Crystal record: SrAu2SiTe3Se (P1)

SrAu2SiTe3Se was modelled from SrAg2SiS3Se (P1) by replacing S by Te, then replacing Ag by Au.

r2SCAN: meta-GGA DFT (VASP), gave the structure
HSE06: hybrid DFT (VASP), relaxed for itself
PBEsol: plane-wave DFT (GPAW), relaxed for itself
PET-OMat-S: machine-learned potential, relaxed for itself

Computing times, on virtual CPUs of a shared Intel Xeon server
Method | k-points | One run
r2SCAN (VASP) | 4×5×4 | not given
PBEsol (GPAW) | 4×5×4 | 4.5 min on 2 CPUs
PBE0 (VASP) | 3×3×3 | not given
HSE06 (VASP) | 3×3×3 | not given
PET-OMat-S | n/a | under 1 s on 1 CPU
One run is the wall time to compute the 8-atom cell from scratch, at fixed geometry with those k-points, plus any analysis of its bands, orbitals and charges, which differs between methods. Semilocal runs correct the energies, forces and stresses of HSE06 (VASP) for a coarse k-mesh, and a single run's time leaves them out.

The cell's proportions changed by 23% as it relaxed. Spin-orbit coupling is left out of the properties listed below, though the crystal holds Te. The HSE06 k-mesh is coarse, which can put its gap about 0.05 eV off.

Property | r2SCAN | HSE06 | PBEsol | PET-OMat-S
Band gap (eV) | 1.19 | 1.68 | 0.36 | n/a
Formation energy (eV/atom) | −0.616 | −0.622 | −0.478 | −0.535
Volume per atom (Å³) | 31.42 | 31.78 | 29.21 | 32.10
Bulk modulus (GPa) | 23 | n/a | 26 | 18
Harmonic-mean electron mass (m_e) | 0.470 | n/a | 0.456 | n/a
Harmonic-mean hole mass (m_e) | 0.62 | n/a | 0.44 | n/a

In r2SCAN the gap is direct; the valence edge is mainly Te p, Au d and Au s.

At 0 K, PBEsol finds no imaginary vibration at the zone centre.

The crystal is triclinic (P1). Its primitive cell in extended XYZ format, in Å:
8
Lattice="6.9933 -0.5475 -0.7552 -3.2556 6.4092 0.7095 -1.9181 -2.8303 5.8733" pbc="T T T"
Si 2.94 2.221 0.941
Te 0.395 2.245 1.01
Te 3.924 -0.144 0.917
Te 1.804 0.546 4.7
Se -3.371 3.921 3.56
Sr -1.318 1.732 4.347
Au 1.879 2.933 5.737
Au -1.377 5.028 2.642

Si has 1 Se at 2.30 and 3 Te at 2.53 to 2.56 Å.